Crystal record: HfZrAu4 (C2/m)

The starting structure is that of ZrAu2 (I4/mmm), with half of the Zr replaced by Hf in one ordered arrangement.

We optimised the atoms and lattice with plane-wave PBEsol in GPAW, keeping the symmetry. For comparison we relaxed it with the machine-learned potential PET-OMAD-S.

Computing times, on virtual CPUs of a shared server
Method | k-points | One run
PBEsol (GPAW) | 11×11×6 | 2.6 min on 8 CPUs
PET-OMAD-S | n/a | under 1 s on 1 CPU
One run is the wall time to compute the 6-atom cell from scratch, at fixed geometry with those k-points, plus any analysis of its bands, orbitals and charges, which differs between methods.

The density of states is a broadened average over interpolated bands, and can be 20% or more from the value at the Fermi level itself.

Formation energy (eV/atom): PBEsol gives −0.636, PET-OMAD-S gives −0.628
Volume per atom (Å³): PBEsol gives 18.21, PET-OMAD-S gives 18.06
Bulk modulus (GPa): PET-OMAD-S gives 158
Density of states at E_F (states/eV per atom): PBEsol gives 0.49

It has no band gap in PBEsol, and the states at the Fermi level are mainly Zr d and Hf d.

At 0 K, PET-OMAD-S finds no imaginary vibration in a supercell of 48 atoms.

Monoclinic, C2/m (No. 12), with a = 9.418 Å, b = 3.523 Å, c = 7.115 Å, β = 112.2°
Zr 2c (0, 0, 1/2)
Hf 2a (0, 0, 0)
Au 4i (0.668, 0, 0.331), 4i (0.333, 0, 0.163)